Computed properties of BaCaO2 (R-3m)

This crystal was derived from BaHgO2 (R-3m) by replacing Hg by Ca.

Our DFT code relaxed the cell in PBEsol, with our DFT code's soft PAW datasets, plane waves to 420 eV, Gaussian smearing of 0.1 eV. A copy was also relaxed with the machine-learned potential MACE-MPA-0 and AM05 (VASP).

Computing times, on virtual CPUs of a shared Intel Xeon (Granite Rapids) server
Method | k-points | One run
PBEsol (our DFT code) | 10×10×10 | 14 s on 1 CPU
AM05 (VASP) | 10×10×10 | not given
MACE-MPA-0 | n/a | under 1 s on 1 CPU
One run is the wall time to compute the 4-atom cell from scratch, at fixed geometry with those k-points, plus any analysis of its bands, orbitals and charges, which differs between methods.

A machine-learned potential finds that this structure, once disturbed, distorts and gains at least 545 meV per atom. The density of states is a broadened average over interpolated bands, and can be 20% or more from the value at the Fermi level itself. The Fermi velocity is from interpolated bands, which at times puts it 10 to 20% too low.

The crystal is trigonal (R-3m). Its primitive cell in extended XYZ format, in Å:
4
Lattice="2.0148 3.4898 0 -2.0148 3.4898 0 0 -2.3265 6.9182" pbc="T T T"
O 0 4.653 4.844
O 0 0 2.075
Ba 0 2.327 3.459
Ca 0 0 0

Property | Method and value
Formation energy (eV/atom) | PBEsol gives −2.104, MACE-MPA-0 gives −2.138
Volume per atom (Å³) | PBEsol gives 24.32, MACE-MPA-0 gives 26.31, AM05 gives 25.15
Density of states at E_F (states/eV per atom) | PBEsol gives 0.36, AM05 gives 0.36
Highest phonon at Γ (cm⁻¹) | PBEsol gives 538, MACE-MPA-0 gives 510
Mean Fermi velocity (10⁵ m/s) | PBEsol gives 1.7, AM05 gives 1.7

It has no band gap in PBEsol.

At 0 K, PBEsol finds it unstable against strain.